Relaxed structures: Yb7Au3

In Yb7Au3, one Yb atom in 28 (site 1 of 3) was replaced by Y or La. All runs used one cell of 40 atoms, in which the atoms and the lattice relaxed.

Y substituting for Yb (site 1 of 3) in Yb7Au3 (P63mc), 1 in 28, relaxed in r2SCAN:
{"group": "P3m1", "cell": {"a": 10.131, "c": 12.791}, "sites": [["Au", "3d", 0.1898, 0.3796, 0.3922], ["Au", "3d", 0.1901, 0.3802, 0.8912], ["Au", "3d", 0.379, 0.1895, 0.142], ["Au", "3d", 0.3794, 0.1897, 0.6412], ["Y", "1b", "1/3", "2/3", 0.0076], ["Yb", "1b", "1/3", "2/3", 0.5092], ["Yb", "1c", "2/3", "1/3", 0.2589], ["Yb", "1c", "2/3", "1/3", 0.7581], ["Yb", "3d", 0.0787, 0.5394, 0.7528], ["Yb", "3d", 0.0806, 0.5403, 0.252], ["Yb", "3d", 0.1261, 0.2522, 0.6099], ["Yb", "3d", 0.1269, 0.2538, 0.1089], ["Yb", "3d", 0.2517, 0.1258, 0.3597], ["Yb", "3d", 0.2527, 0.1263, 0.8594], ["Yb", "3d", 0.5392, 0.0784, 0.5021], ["Yb", "3d", 0.5398, 0.0795, 0.0033]]}

Y substituting for Yb (site 1 of 3) in Yb7Au3 (P63mc), 1 in 28, relaxed in PBEsol:
{"group": "P3m1", "cell": {"a": 10.036, "c": 12.5}, "sites": [["Au", "3d", 0.1902, 0.3803, 0.3911], ["Au", "3d", 0.1905, 0.381, 0.8901], ["Au", "3d", 0.3798, 0.1899, 0.1409], ["Au", "3d", 0.3802, 0.1901, 0.6401], ["Y", "1b", "1/3", "2/3", 0.0087], ["Yb", "1b", "1/3", "2/3", 0.511], ["Yb", "1c", "2/3", "1/3", 0.2605], ["Yb", "1c", "2/3", "1/3", 0.7599], ["Yb", "3d", 0.0772, 0.5386, 0.7504], ["Yb", "3d", 0.0794, 0.5397, 0.2497], ["Yb", "3d", 0.1261, 0.2521, 0.6128], ["Yb", "3d", 0.1269, 0.2538, 0.1119], ["Yb", "3d", 0.2518, 0.1259, 0.3627], ["Yb", "3d", 0.2526, 0.1263, 0.8625], ["Yb", "3d", 0.5386, 0.0772, 0.4998], ["Yb", "3d", 0.5391, 0.0782, 0.0008]]}

La substituting for Yb (site 1 of 3) in Yb7Au3 (P63mc), 1 in 28, relaxed in r2SCAN:
{"group": "P3m1", "cell": {"a": 10.169, "c": 12.794}, "sites": [["Au", "3d", 0.1873, 0.3747, 0.886], ["Au", "3d", 0.1895, 0.3789, 0.393], ["Au", "3d", 0.3789, 0.1895, 0.1426], ["Au", "3d", 0.3791, 0.1896, 0.64], ["La", "1b", "1/3", "2/3", 0.0111], ["Yb", "1b", "1/3", "2/3", 0.5088], ["Yb", "1c", "2/3", "1/3", 0.2595], ["Yb", "1c", "2/3", "1/3", 0.7569], ["Yb", "3d", 0.0771, 0.5386, 0.7523], ["Yb", "3d", 0.0775, 0.5387, 0.2548], ["Yb", "3d", 0.1256, 0.2512, 0.1084], ["Yb", "3d", 0.1266, 0.2531, 0.6111], ["Yb", "3d", 0.2517, 0.1259, 0.3607], ["Yb", "3d", 0.2539, 0.127, 0.8584], ["Yb", "3d", 0.5397, 0.0794, 0.5027], ["Yb", "3d", 0.5416, 0.0833, 0.0039]]}

La substituting for Yb (site 1 of 3) in Yb7Au3 (P63mc), 1 in 28, relaxed in PBEsol:
{"group": "P3m1", "cell": {"a": 10.063, "c": 12.524}, "sites": [["Au", "3d", 0.1882, 0.3764, 0.8861], ["Au", "3d", 0.1898, 0.3797, 0.3917], ["Au", "3d", 0.3799, 0.1899, 0.1417], ["Au", "3d", 0.3799, 0.1899, 0.6395], ["La", "1b", "1/3", "2/3", 0.0139], ["Yb", "1b", "1/3", "2/3", 0.5101], ["Yb", "1c", "2/3", "1/3", 0.2611], ["Yb", "1c", "2/3", "1/3", 0.7586], ["Yb", "3d", 0.0754, 0.5377, 0.2521], ["Yb", "3d", 0.0761, 0.5381, 0.7501], ["Yb", "3d", 0.1254, 0.2509, 0.1113], ["Yb", "3d", 0.1264, 0.2528, 0.6133], ["Yb", "3d", 0.2518, 0.1259, 0.3632], ["Yb", "3d", 0.2534, 0.1267, 0.861], ["Yb", "3d", 0.539, 0.0779, 0.5004], ["Yb", "3d", 0.5405, 0.0811, 0.0012]]}
